Orthorhombic Zr4Co from first principles

The starting structure is a calculated one from the Alexandria database (agm003298078).

VASP relaxed the cell in r2SCAN, with PBE PAW potentials (Co, Zr_sv), a 450 eV cutoff, Gaussian smearing of 0.1 eV. That geometry also served for HLE17 (VASP). A copy was also relaxed with PBEsol (VASP) and the machine-learned potential MACE-MPA-0.

Computing times, on virtual CPUs of a shared AMD EPYC server
Method | k-points | One run
r2SCAN (VASP) | 6×6×6 | not given
r2SCAN (GPAW) | 6×6×6 | 40 min on 8 CPUs
PBEsol (VASP) | 6×6×6 | not given
HLE17 (VASP) | 6×6×6 | not given
MACE-MPA-0 | n/a | under 1 s on 1 CPU
One run is the wall time to compute the 10-atom cell from scratch, at fixed geometry with those k-points, plus any analysis of its bands, orbitals and charges, which differs between methods.

The properties listed below are for a state with no moment on Co. HLE17 is the meta-GGA TPSS with its exchange raised by a quarter and its correlation halved, for band gaps. The density of states is a broadened average over interpolated bands, and can be 20% or more from the value at the Fermi level itself.

The crystal is orthorhombic (Ibam). Its primitive cell in JSON:
{"lattice_angstrom": [[0.0, 0.0, 5.313], [5.963, 0.0, 0.0], [-2.9815, 6.5086, 2.6565]], "species": ["Co", "Co", "Zr", "Zr", "Zr", "Zr", "Zr", "Zr", "Zr", "Zr"], "fractional": [[0.75, 0.0, 0.0], [0.25, 0.0, 0.0], [0.3188, 0.3308, 0.3624], [0.6812, 0.6692, 0.6376], [0.1812, 0.9684, 0.6376], [0.8188, 0.0316, 0.3624], [0.0779, 0.5938, 0.8443], [0.9221, 0.4062, 0.1557], [0.4221, 0.7495, 0.1557], [0.5779, 0.2505, 0.8443]]}

At 0 K, MACE-MPA-0 finds no imaginary vibration in a supercell of 80 atoms.

Method | Formation energy (eV/atom) | Volume per atom (Å³) | Bulk modulus (GPa) | Density of states at E_F (states/eV per atom)
r2SCAN | −0.063 | 20.62 | n/a | 1.17
PBEsol | −0.117 | 19.80 | n/a | 1.41
MACE-MPA-0 | −0.110 | 20.53 | 98 | n/a
HLE17 | n/a | n/a | n/a | 1.42

It has no band gap in r2SCAN, and the states at the Fermi level are mainly Zr d and Co d.